Relaxed structures: Mn2CoNi

Biaxial strain was applied to Mn2CoNi in the (001) plane. Positive strain is tensile. Indices refer to the conventional cell of the ordered crystal (Pmmm). On the tetragonal axes of the simpler crystal in which Co and Ni aren't told apart, (001) is of the type {100}. The atoms and the rest of the lattice relaxed, so that the only stress is the imposed one.

Mn2CoNi (Pmmm), spin-polarized, relaxed in PBEsol (VASP):
{"group": "Pmmm", "cell": {"a": 2.453, "b": 3.511, "c": 4.909}, "sites": [["Co", "1f", 0.5, 0.5, 0], ["Mn", "2q", 0, 0, 0.246], ["Ni", "1h", 0.5, 0.5, 0.5]]}

Mn2CoNi (Pmmm), -0.5% biaxial strain in the (001) plane, spin-polarized, relaxed in PBEsol (VASP):
{"group": "Pmmm", "cell": {"a": 2.44, "b": 3.494, "c": 4.923}, "sites": [["Co", "1f", 0.5, 0.5, 0], ["Mn", "2q", 0, 0, 0.2458], ["Ni", "1h", 0.5, 0.5, 0.5]]}

Mn2CoNi (Pmmm), -1% biaxial strain in the (001) plane, spin-polarized, relaxed in PBEsol (VASP):
{"group": "Pmmm", "cell": {"a": 2.428, "b": 3.477, "c": 4.938}, "sites": [["Co", "1f", 0.5, 0.5, 0], ["Mn", "2q", 0, 0, 0.2457], ["Ni", "1h", 0.5, 0.5, 0.5]]}

Mn2CoNi (Pmmm), -1.5% biaxial strain in the (001) plane, spin-polarized, relaxed in PBEsol (VASP):
{"group": "Pmmm", "cell": {"a": 2.416, "b": 3.459, "c": 4.955}, "sites": [["Co", "1f", 0.5, 0.5, 0], ["Mn", "2q", 0, 0, 0.2456], ["Ni", "1h", 0.5, 0.5, 0.5]]}

Mn2CoNi (Pmmm), -1.5% biaxial strain in the (001) plane, other dimensions held, spin-polarized, relaxed in PBEsol (VASP):
{"group": "Pmmm", "cell": {"a": 2.416, "b": 3.459, "c": 4.909}, "sites": [["Co", "1f", 0.5, 0.5, 0], ["Mn", "2q", 0, 0, 0.2459], ["Ni", "1h", 0.5, 0.5, 0.5]]}
